Crystal record: PtCu2Al3 (P4/mmm)

This crystal was modelled from NiCu2Al3 (P4/mmm; itself made from AlCu by substitution) by replacing Ni by Pt.

How was it computed?
VASP relaxed the cell in PBEsol, with PBE PAW potentials (Al, Cu, Pt), a 500 eV cutoff, Gaussian smearing of 0.1 eV. A copy was also relaxed with the machine-learned potential PET-OMat-S.

Computing times, on virtual CPUs of a shared server
Method | k-points | One run
PBEsol (VASP) | 13×13×4 | 1.9 min on 1 CPU
r2SCAN (VASP) | 13×13×4 | 3.6 min on 2 CPUs
PET-OMat-S | n/a | under 1 s on 1 CPU
One run is the wall time to compute the 6-atom cell from scratch, at fixed geometry with those k-points, plus any analysis of its bands, orbitals and charges, which differs between methods.

A machine-learned potential finds that this structure, once disturbed, distorts and gains at least 9 meV per atom. The plasma energy is the unscreened one, from the bands' slopes on the Fermi surface, which was sampled on a fine grid of its own, and not on the k-mesh. It is not the plasmon's energy, which is shifted by transitions between bands. Among metals that have been measured, Drude fits to optical data mostly come within 10% of such values for simple and noble metals. They are up to about 40% lower for transition metals and their compounds, and lower still for strongly correlated ones. The mean over directions is a root mean square, and can be far from the value in any one direction: here the values in the basal plane and along c differ by a factor of up to 1.6. Spin-orbit coupling can matter with Pt: in tests on metals with 5d elements, it lowered the plasma energy by 5% typically and 17% at most. The product ρλ of resistivity and mean free path follows from the Fermi surface alone, which was sampled on a fine grid of its own, and not on the k-mesh. It assumes one mean free path λ for all electrons, and gives neither ρ nor λ by itself. The smaller it is, the less resistivity a thin film's or wire's surfaces add. As a guide to real films it is rough: among metals that have been measured, fits to resistivity against thickness match it for some, and are larger for most, at times tenfold. The mean over directions is a harmonic one, and can be far from the value in any one direction: here the values in the basal plane and along c differ by a factor of up to 2.1. Spin-orbit coupling can matter with Pt: in tests on W and Pt, it raised ρλ by 10 to 25%.

Where are the atoms?
data_PtCu2Al3
_symmetry_space_group_name_H-M 'P4/mmm'
_symmetry_Int_Tables_number 123
_cell_length_a 3.109
_cell_length_b 3.109
_cell_length_c 8.381
_cell_angle_alpha 90
_cell_angle_beta 90
_cell_angle_gamma 90
loop_
_atom_site_label
_atom_site_fract_x
_atom_site_fract_y
_atom_site_fract_z
Al1 0 0 0
Al2 0 0 0.3277
Pt1 0.5 0.5 0.5
Cu1 0.5 0.5 0.1606

What is known of its stability?
At 0 K, PET-OMat-S finds it unstable, with imaginary vibration in a supercell of 24 atoms (down to 68i cm⁻¹).

What does the calculation predict?
Property | Method and value
Formation energy (eV/atom) | PBEsol gives −0.456, PET-OMat-S gives −0.449
Volume per atom (Å³) | PBEsol gives 13.50, PET-OMat-S gives 13.87
Drude plasma energy (mean over directions), in eV | PBEsol gives 6.40
Resistivity times mean free path, ρλ (mean over directions), in 10⁻¹⁶ Ω m² | PBEsol gives 11.5

It has no band gap in PBEsol.